Crystal record: VNi2Si3 (Ibam)

This crystal was derived from VNi2Si3 (P-4m2; itself made from NiSi2 by substitution) by rearranging the Si and V atoms into a pattern of space group Ibam.

Method
VASP relaxed the cell in r2SCAN, with PBE PAW potentials (Si, V_sv, Ni), a 500 eV cutoff, Gaussian smearing of 0.1 eV. That geometry also served for the hybrid HSE06 (VASP). A copy was also relaxed with PBEsol (VASP) and the machine-learned potential SevenNet-l3i5.

Computing times, on virtual CPUs of a shared Intel Xeon server
Method | k-points | One run
r2SCAN (VASP) | 6×6×6 | not given
r2SCAN (GPAW) | 6×6×6 | 8.2 min on 8 CPUs
PBEsol (VASP) | 6×6×6 | not given
v2-sregTM (VASP) | 6×6×6 | not given
rSCAN (VASP) | 6×6×6 | not given
HSE06 (VASP) | 6×6×6 | not given
SevenNet-l3i5 | n/a | 1.2 s on 1 CPU
PBEsol+DMFT (w2dynamics) | 8×8×8 | not given
One run is the wall time to compute the 12-atom cell from scratch, at fixed geometry with those k-points, plus any analysis of its bands, orbitals and charges, which differs between methods. HSE06 (VASP) takes its exact exchange from every second k-point along each axis. DMFT's k-points and times are for primitive cells, which can have fewer atoms, and one run covers its bands and all the iterations of its loop.

The properties listed below are for a state with no moment on Ni. HSE06 tends to make a metal's bands too wide and its moments too large, so a GGA is often nearer to measurement. The density of states is a broadened average over interpolated bands, and can be 20% or more from the value at the Fermi level itself.

Properties
Property | r2SCAN | HSE06 | PBEsol | SevenNet-l3i5
Formation energy (eV/atom) | −0.260 | n/a | −0.324 | −0.292
Volume per atom (Å³) | 13.25 | n/a | 13.19 | 13.54
Density of states within 0.4 eV of E_F (states/eV per atom) | 0.48 | 0.29 | 0.56 | n/a

It has no band gap in r2SCAN, and the states at the Fermi level are mainly V d and Ni d. It has none in HSE06 either. Dynamical mean-field theory (PBEsol+DMFT in w2dynamics; U = 8.5 eV and J = 0.93 eV on Ni d; U = 4.9 eV and J = 0.64 eV on V d) describes the paramagnet at 600 K. Such results depend on U and J. The paramagnet is a Fermi liquid. It has a mass enhancement of 1.4 and no large unscreened d moment.

Stability
At 0 K, SevenNet-l3i5 finds it unstable against strain. In r2SCAN another ordering, of space group I-42d, lies 94 meV/atom lower.

Structure
The crystal is orthorhombic (Ibam). Its primitive cell in extended XYZ format, in Å:
12
Lattice="-3.8179 3.8179 0 -3.7706 -3.7706 0 3.7943 -0.0236 5.5238" pbc="T T T"
Si -1.909 1.909 5.454
Si -1.909 1.909 0.069
Si -1.885 -1.885 2.762
Si 0 0 2.762
Si -3.794 0.024 5.454
Si -3.794 0.024 0.069
V -1.909 1.909 2.762
V -3.794 0.024 2.762
Ni 1.839 0.046 4.184
Ni -1.839 -0.046 4.184
Ni -3.724 -1.932 1.34
Ni -3.864 1.979 1.34